MgHfCO (P-6m2)

This crystal was derived from HgZrCO (P3m1; itself made from InN by substitution) by replacing Zr by Hf, then replacing Hg by Mg.

Structure relaxed by PBEsol in the program GPAW. Relaxed separately: the machine-learned potential MACE-MPA-0.

Computing times, on virtual CPUs of a shared server
Method | k-points | One run
PBEsol (GPAW) | 9×9×5 | 54 s on 2 CPUs
MACE-MPA-0 | n/a | under 1 s on 1 CPU
One run is the wall time to compute the 4-atom cell from scratch, at fixed geometry with those k-points, plus any analysis of its bands, orbitals and charges, which differs between methods.

The cell's proportions changed by 41% as it relaxed. The formation energy's elemental references include diamond-cubic C. In PBEsol, the valence edge lies off the points of symmetry and was only roughly located, which at times puts the hole mass 10% or more off.

The crystal is hexagonal (P-6m2). Its primitive cell in extended XYZ format, in Å:
4
Lattice="3.7542 0 0 -1.8771 3.2513 0 0 0 4.3823" pbc="T T T"
C 1.877 1.084 1.928
O 0 0 4.119
Hf 0 0 1.928
Mg 1.877 1.084 4.119

Hf has 3 C at 2.17 and 2 O at 2.19 Å; Mg has 2 C at 2.19 and 3 O at 2.17 Å.

Property | Method and value
Band gap (eV) | PBEsol gives 1.09
Formation energy (eV/atom) | PBEsol gives −1.469, MACE-MPA-0 gives −1.519
Volume per atom (Å³) | PBEsol gives 13.37, MACE-MPA-0 gives 13.62
Bulk modulus (GPa) | MACE-MPA-0 gives 139
Harmonic-mean electron mass (m_e) | PBEsol gives 0.475
Harmonic-mean hole mass (m_e) | PBEsol gives 0.99

In PBEsol the gap is indirect; the valence edge is mainly C p and Hf d; the conduction edge is mainly Hf d. Local-orbital PBE in the program CP2K has no result, as it failed a test of convergence.

At 0 K, MACE-MPA-0 finds no imaginary vibration in a supercell of 32 atoms.